Relaxed structures: Y8O8STe3

Hydrostatic pressure was applied to Y8O8STe3. The atoms and the lattice relaxed at each pressure.

Y8O8STe3 (P4/mmm), at 2 GPa, relaxed in PBEsol (Quantum ESPRESSO):
{"group": "P4/mmm", "cell": {"a": 3.828, "c": 24.103}, "sites": [["O", "4i", 0, 0.5, 0.119], ["O", "4i", 0, 0.5, 0.373], ["S", "1a", 0, 0, 0], ["Te", "1b", 0, 0, 0.5], ["Te", "2h", 0.5, 0.5, 0.246], ["Y", "2g", 0, 0, 0.1644], ["Y", "2g", 0, 0, 0.3275], ["Y", "2h", 0.5, 0.5, 0.0738], ["Y", "2h", 0.5, 0.5, 0.4184]]}

Y8O8STe3 (P4/mmm), at 4 GPa, relaxed in PBEsol (Quantum ESPRESSO):
{"group": "P4/mmm", "cell": {"a": 3.807, "c": 23.885}, "sites": [["O", "4i", 0, 0.5, 0.119], ["O", "4i", 0, 0.5, 0.373], ["S", "1a", 0, 0, 0], ["Te", "1b", 0, 0, 0.5], ["Te", "2h", 0.5, 0.5, 0.246], ["Y", "2g", 0, 0, 0.1648], ["Y", "2g", 0, 0, 0.3271], ["Y", "2h", 0.5, 0.5, 0.0733], ["Y", "2h", 0.5, 0.5, 0.4189]]}

Y8O8STe3 (P4/mmm), at 8 GPa, relaxed in PBEsol (Quantum ESPRESSO):
{"group": "P4/mmm", "cell": {"a": 3.77, "c": 23.5}, "sites": [["O", "4i", 0, 0.5, 0.1189], ["O", "4i", 0, 0.5, 0.3729], ["S", "1a", 0, 0, 0], ["Te", "1b", 0, 0, 0.5], ["Te", "2h", 0.5, 0.5, 0.2459], ["Y", "2g", 0, 0, 0.1656], ["Y", "2g", 0, 0, 0.3262], ["Y", "2h", 0.5, 0.5, 0.0724], ["Y", "2h", 0.5, 0.5, 0.4197]]}
